Monoclinic Bi5AsSb2Se4Te8 from first principles

Bi5AsSb2Se4Te8 was modelled from Bi3SbSe2Te4 (R3m; itself made from Bi2Te3 by substitution) by replacing 16.7% of the Bi by As in an ordered pattern.

We optimised the atoms and lattice with plane-wave HSE06+D3 in VASP, keeping the symmetry. For comparison we relaxed it with r2SCAN+D3(BJ) (VASP).

Computing times, on virtual CPUs of a shared Intel Xeon server
Method | k-points | One run
HSE06+D3 (VASP) | 3×2×1 | 5.2 min on 16 CPUs
r2SCAN+D3(BJ) (VASP) | 5×3×1 | 9.8 min on 2 CPUs
LAK (VASP) | 5×3×1 | 17 min on 1 CPU
MGGAC (VASP) | 5×3×1 | 9 min on 2 CPUs
B1WC (VASP) | 3×2×1 | 3.9 min on 16 CPUs
One run is the wall time to compute the 20-atom cell from scratch, at fixed geometry with those k-points, plus any analysis of its bands, orbitals and charges, which differs between methods. Semilocal runs correct the energies, forces and stresses of HSE06+D3 (VASP) for a coarse k-mesh, and a single run's time leaves them out.

Spin-orbit coupling is left out of the properties listed below, though the crystal holds Bi, Sb and Te. HSE06+D3 (VASP): In tests on layered crystals, this functional mostly had a layer's own lattice within 1%, but put the layers 2 to 3% too far apart. The HSE06+D3 k-mesh is coarse, which can put its gap about 0.1 eV off.

The crystal is monoclinic (Pm). Its primitive cell in POSCAR format:
Bi5AsSb2Se4Te8
1.0
-2.1068 -3.6492 0
-6.3768 3.6816 0
2.1252 -1.227 -20.261
Se Sb Te As Bi
4 2 8 1 5
Direct
0 0.1017 0.3206
0.5 0.6015 0.3205
0.5 0.1499 0.835
0 0.5774 0.8288
0 0.7029 0.086
0.5 0.2004 0.104
0.5 0.8893 0.1766
0 0.3994 0.1807
0 0.0042 0.9971
0.5 0.4929 0.9931
0 0.8956 0.6893
0.5 0.3943 0.6877
0.5 0.9949 0.496
0 0.496 0.4967
0 0.3166 0.8915
0.5 0.7983 0.9047
0 0.1991 0.6009
0.5 0.698 0.6022
0 0.7946 0.394
0.5 0.2929 0.3945

Its HSE06+D3 energy of mixing from Bi3SbSe2Te4 and As3SbSe2Te4 in the R3m structure is +9 meV/atom.

Method | Band gap (eV) | Formation energy (eV/atom) | Volume per atom (Å³) | Harmonic-mean electron mass (m_e)
HSE06+D3 | 0.78 | n/a | 31.43 | n/a
r2SCAN+D3(BJ) | 0.57 | −0.225 | 31.55 | 0.200

In HSE06+D3 the gap is nearly direct in this ordered cell. MGGAC in the program VASP disagrees on the harmonic-mean electron mass, giving 0.372 m_e. G0W0@r2SCAN in the program VASP has no result, as it failed a test of convergence.